Relaxed structures: CdZnSeTe

In CdZnSeTe, one Zn atom in 8 was replaced by Sb or Hg. All runs used one cell of 32 atoms, in which the atoms and the lattice relaxed.

CdZnSeTe (I212121), relaxed in HISS+SOC:
{"group": "I2_12_12_1", "cell": {"a": 6.119, "b": 6.13, "c": 12.091}, "sites": [["Cd", "4c", 0, 0.25, 0.3828], ["Se", "4b", 0.25, 0.0249, 0], ["Te", "4a", 0.2256, 0.5, 0.75], ["Zn", "4c", 0, 0.25, 0.8853]]}

Sb substituting for Zn in CdZnSeTe (I212121), 1 in 8, relaxed in r2SCAN:
32
Lattice="-6.2291 -6.2217 0 -6.1441 6.137 0 -6.1866 -0.0424 -12.299" pbc="T T T"
Se -13.939 -3.351 -12.239
Se -10.828 0.092 -12.239
Sb -15.456 1.439 -11.344
Zn -9.269 1.481 -10.874
Cd -12.384 -1.63 -10.766
Cd -12.341 4.55 -10.715
Te -7.923 -0.042 -9.173
Te -10.616 3.004 -9.173
Te -10.723 -3.137 -9.04
Te -14.044 -0.122 -9.04
Zn -9.295 -1.562 -7.473
Cd -12.306 1.472 -7.514
Cd -6.233 1.491 -7.514
Zn -9.243 4.525 -7.473
Se -7.702 -2.926 -6.141
Se -4.692 -0.248 -6.141
Se -10.801 -0.208 -6.047
Se -7.737 3.17 -6.047
Cd -9.312 -4.698 -4.917
Zn -12.384 -1.63 -4.724
Zn -6.197 -1.587 -4.675
Cd -9.269 1.481 -4.606
Te -13.834 -0.046 -3.193
Te -4.704 3.008 -3.193
Te -4.841 -3.124 -2.994
Te -7.553 -0.051 -2.994
Zn -6.37 -4.675 -1.486
Cd -9.254 -1.728 -1.51
Cd -3.14 -1.446 -1.51
Zn -6.024 1.5 -1.486
Se -11.106 -0.182 -0.271
Se -7.432 3.145 -0.271

Sb substituting for Zn in CdZnSeTe (I212121), 1 in 8, relaxed in PBEsol:
32
Lattice="-6.1868 -6.1718 0 -6.0946 6.0799 0 -6.1407 -0.046 -12.186" pbc="T T T"
Se -13.841 -3.32 -12.131
Se -10.745 0.074 -12.131
Sb -15.34 1.417 -11.211
Zn -9.199 1.463 -10.787
Cd -12.293 -1.623 -10.691
Cd -12.247 4.502 -10.589
Te -7.87 -0.038 -9.082
Te -10.529 2.964 -9.082
Te -10.643 -3.124 -8.983
Te -13.943 -0.122 -8.983
Cd -12.219 1.454 -7.451
Cd -6.18 1.472 -7.451
Zn -9.22 -1.561 -7.409
Zn -9.179 4.486 -7.409
Se -7.649 -2.918 -6.079
Se -4.655 -0.237 -6.079
Se -10.729 -0.217 -6.005
Se -7.67 3.142 -6.005
Cd -9.246 -4.663 -4.851
Zn -12.293 -1.623 -4.682
Zn -6.152 -1.577 -4.626
Cd -9.199 1.463 -4.589
Te -13.73 -0.061 -3.152
Te -4.668 2.987 -3.152
Te -4.8 -3.109 -2.969
Te -7.505 -0.046 -2.969
Zn -6.321 -4.636 -1.468
Cd -9.189 -1.702 -1.494
Cd -3.116 -1.453 -1.494
Zn -5.983 1.482 -1.468
Se -11.035 -0.201 -0.25
Se -7.364 3.126 -0.25

Sb substituting for Zn in CdZnSeTe (I212121), 1 in 8, relaxed in HSE06:
32
Lattice="-6.2365 -6.2297 0 -6.1553 6.1487 0 -6.1959 -0.0405 -12.3782" pbc="T T T"
Se -13.961 -3.338 -12.323
Se -10.843 0.081 -12.323
Sb -15.48 1.446 -11.384
Zn -9.284 1.487 -10.944
Cd -12.402 -1.628 -10.842
Cd -12.361 4.561 -10.795
Te -7.922 -0.04 -9.235
Te -10.646 3.014 -9.235
Te -10.744 -3.139 -9.113
Te -14.06 -0.117 -9.113
Cd -12.329 1.476 -7.572
Cd -6.238 1.497 -7.572
Zn -9.307 -1.565 -7.524
Zn -9.26 4.538 -7.524
Se -7.72 -2.951 -6.179
Se -4.692 -0.224 -6.179
Se -10.818 -0.192 -6.094
Se -7.749 3.165 -6.094
Cd -9.324 -4.703 -4.909
Zn -12.402 -1.628 -4.762
Zn -6.206 -1.588 -4.717
Cd -9.284 1.487 -4.637
Te -13.852 -0.047 -3.2
Te -4.716 3.02 -3.2
Te -4.837 -3.124 -3.021
Te -7.575 -0.052 -3.021
Zn -6.366 -4.675 -1.49
Cd -9.268 -1.722 -1.524
Cd -3.144 -1.453 -1.524
Zn -6.046 1.5 -1.49
Se -11.1 -0.172 -0.256
Se -7.467 3.145 -0.256

Hg substituting for Zn in CdZnSeTe (I212121), 1 in 8, relaxed in r2SCAN:
32
Lattice="-6.1771 -6.1877 0 -6.1661 6.1767 0 -6.1716 -0.0055 -12.1616" pbc="T T T"
Cd -12.345 -1.557 -10.777
Zn -9.256 1.537 -10.755
Cd -12.339 4.626 -10.751
Hg -15.428 1.532 -10.721
Te -7.874 -0.015 -9.127
Te -10.638 3.089 -9.127
Te -10.735 -3.015 -8.999
Te -13.955 -0.098 -8.999
Cd -6.219 1.521 -7.469
Cd -12.293 1.553 -7.469
Zn -9.25 -1.507 -7.438
Zn -9.262 4.582 -7.438
Se -7.7 -2.913 -6.093
Se -4.646 -0.189 -6.093
Se -10.779 -0.151 -6.029
Se -7.733 3.226 -6.029
Cd -9.262 -4.645 -4.742
Zn -12.345 -1.557 -4.689
Zn -6.173 -1.551 -4.677
Cd -9.256 1.537 -4.584
Te -13.75 0.009 -3.101
Te -4.762 3.066 -3.101
Te -4.805 -3.083 -3.016
Te -7.541 -0.019 -3.016
Cd -9.259 -1.596 -1.461
Cd -3.087 -1.506 -1.461
Zn -6.223 -4.647 -1.434
Zn -6.123 1.545 -1.434
Se -10.886 0.072 -0.117
Se -7.626 3.003 -0.117
Se -7.725 -3.271 0
Se -4.621 0.169 0

Hg substituting for Zn in CdZnSeTe (I212121), 1 in 8, relaxed in PBEsol:
32
Lattice="-6.1228 -6.1327 0 -6.113 6.123 0 -6.1179 -0.0049 -12.0743" pbc="T T T"
Cd -12.237 -1.542 -10.694
Zn -9.176 1.525 -10.678
Cd -12.232 4.586 -10.672
Hg -15.293 1.52 -10.647
Te -7.803 -0.015 -9.063
Te -10.548 3.064 -9.063
Te -10.64 -2.987 -8.937
Te -13.834 -0.096 -8.937
Zn -9.168 -1.493 -7.384
Cd -12.187 1.539 -7.421
Cd -6.164 1.511 -7.421
Zn -9.184 4.542 -7.384
Se -7.633 -2.895 -6.05
Se -4.606 -0.178 -6.05
Se -10.685 -0.142 -5.986
Se -7.666 3.191 -5.986
Cd -9.18 -4.603 -4.701
Zn -12.237 -1.542 -4.658
Zn -6.119 -1.537 -4.647
Cd -9.176 1.525 -4.546
Te -13.629 0.01 -3.077
Te -4.722 3.039 -3.077
Te -4.763 -3.055 -2.995
Te -7.475 -0.019 -2.995
Cd -9.178 -1.582 -1.455
Cd -3.06 -1.492 -1.455
Zn -6.168 -4.604 -1.419
Zn -6.07 1.531 -1.419
Se -10.786 0.068 -0.113
Se -7.565 2.981 -0.113
Se -7.658 -3.233 0
Se -4.581 0.16 0

Hg substituting for Zn in CdZnSeTe (I212121), 1 in 8, relaxed in HISS+SOC:
32
Lattice="-6.1462 -6.1537 0 -6.138 6.1455 0 -6.1421 -0.0041 -12.1624" pbc="T T T"
Cd -12.285 -1.546 -10.773
Zn -9.212 1.531 -10.759
Hg -15.354 1.527 -10.72
Cd -12.281 4.604 -10.747
Te -7.828 -0.011 -9.127
Te -10.597 3.074 -9.127
Te -10.68 -3.006 -9.02
Te -13.89 -0.085 -9.02
Cd -12.243 1.544 -7.478
Cd -6.182 1.518 -7.478
Zn -9.205 -1.504 -7.444
Zn -9.219 4.567 -7.444
Se -7.666 -2.913 -6.091
Se -4.62 -0.17 -6.091
Se -10.731 -0.14 -6.039
Se -7.694 3.202 -6.039
Cd -9.216 -4.618 -4.719
Zn -12.285 -1.546 -4.69
Zn -6.143 -1.541 -4.681
Cd -9.212 1.531 -4.595
Te -13.687 0.008 -3.09
Te -4.737 3.054 -3.09
Te -4.771 -3.068 -3.022
Te -7.516 -0.015 -3.022
Cd -9.215 -1.578 -1.46
Cd -3.071 -1.505 -1.46
Zn -6.183 -4.62 -1.426
Zn -6.104 1.537 -1.426
Se -10.819 0.075 -0.096
Se -7.605 2.988 -0.096
Se -7.686 -3.238 -0.002
Se -4.6 0.155 -0.002

Hg substituting for Zn in CdZnSeTe (I212121), 1 in 8, relaxed in HSE06:
32
Lattice="-6.186 -6.1935 0 -6.1769 6.1844 0 -6.1814 -0.0046 -12.2403" pbc="T T T"
Cd -12.364 -1.556 -10.838
Hg -15.452 1.536 -10.788
Zn -9.271 1.54 -10.827
Cd -12.359 4.633 -10.816
Te -7.877 -0.013 -9.186
Te -10.665 3.094 -9.186
Te -10.752 -3.022 -9.071
Te -13.976 -0.09 -9.071
Zn -9.264 -1.513 -7.489
Cd -6.223 1.527 -7.528
Cd -12.319 1.554 -7.528
Zn -9.278 4.593 -7.489
Se -7.714 -2.934 -6.13
Se -4.651 -0.17 -6.13
Se -10.798 -0.138 -6.075
Se -7.744 3.219 -6.075
Cd -9.276 -4.649 -4.749
Zn -12.364 -1.556 -4.721
Zn -6.183 -1.552 -4.711
Cd -9.271 1.54 -4.618
Te -13.775 0.008 -3.112
Te -4.767 3.073 -3.112
Te -4.803 -3.087 -3.041
Te -7.563 -0.017 -3.041
Cd -9.274 -1.591 -1.475
Cd -3.091 -1.513 -1.475
Zn -6.225 -4.651 -1.436
Zn -6.14 1.547 -1.436
Se -10.892 0.069 -0.102
Se -7.65 3.012 -0.102
Se -7.736 -3.257 -0.002
Se -4.629 0.153 -0.002
